Relaxed structures: Cu2InAlSSe3

In Cu2InAlSSe3, every Cu atom was replaced by Li, Ag or Au. Each began in the structure of Cu2InAlSSe3, and the atoms and the lattice relaxed within its symmetry.

Cu2InAlSSe3 (P1), relaxed in PBEsol (GPAW):
8
Lattice="5.588 0.0004 -0.0006 -0.0152 5.595 0.0012 -2.7678 -2.7747 5.5902" pbc="T T T"
Cu 5.584 0.017 0.004
S 1.274 1.409 1.26
Se 4.205 4.037 1.259
Cu 0.004 2.646 2.648
In 2.699 -0.043 2.719
Se 1.241 -1.574 4.205
Se -1.38 1.446 4.206
Al -0.101 -0.088 5.555

Li2InAlSSe3 (P1), relaxed in PBEsol (GPAW):
8
Lattice="5.8857 0.0046 -0.002 -0.0118 5.8124 0.0171 -2.9189 -2.8685 5.5072" pbc="T T T"
Li 5.872 0.003 0.007
S 1.499 1.468 1.246
Se 4.281 4.2 1.248
Li -0.005 2.776 2.616
In 2.854 -0.037 2.691
Se 1.299 -1.497 4.14
Se -1.457 1.389 4.154
Al -0.097 -0.075 5.475

Ag2InAlSSe3 (P1), relaxed in PBEsol (GPAW):
8
Lattice="5.9511 0.0002 -0.0048 -0.0164 5.8809 0.0068 -2.9516 -2.9104 5.6392" pbc="T T T"
Ag 5.91 0.098 0.014
S 1.61 1.473 1.277
Se 4.319 4.254 1.263
Ag -0.04 2.705 2.646
In 2.909 -0.067 2.759
Se 1.277 -1.471 4.191
Se -1.515 1.354 4.298
Al -0.083 -0.071 5.6

Ag2InAlSSe3 (P1), relaxed in r2SCAN (VASP):
8
Lattice="6.0506 0.0009 -0.0062 -0.016 5.9572 0.0055 -3.0026 -2.9496 5.6164" pbc="T T T"
Ag 6.006 0.092 0.019
S 1.677 1.5 1.263
Se 4.344 4.301 1.255
Ag -0.038 2.742 2.627
In 2.956 -0.063 2.747
Se 1.297 -1.448 4.178
Se -1.53 1.33 4.283
Al -0.086 -0.076 5.576

Au2InAlSSe3 (P1), relaxed in PBEsol (GPAW):
8
Lattice="6.3342 -0.0144 -0.0232 -0.0326 6.3471 -0.0638 -3.1518 -3.2017 4.8291" pbc="T T T"
Au 0.119 1.223 0.039
Se 4.835 4.637 0.665
S 2.011 1.604 1.341
In 3.218 -0.394 2.247
Au -1.204 2.807 2.293
Se 1.349 -1.915 3.329
Se -1.626 1.033 3.908
Al 0.19 -0.353 4.766

Au2InAlSSe3 (P1), relaxed in r2SCAN (VASP):
8
Lattice="6.4213 0.0562 -0.0145 0.0379 6.4375 -0.0546 -3.2238 -3.2741 4.9807" pbc="T T T"
Au 0.179 1.278 0.051
Se 4.857 4.668 0.767
S 2.092 1.648 1.311
In 3.26 -0.324 2.335
Au -1.226 2.803 2.396
Se 1.434 -1.837 3.504
Se -1.62 1.005 3.973
Al 0.161 -0.341 4.903
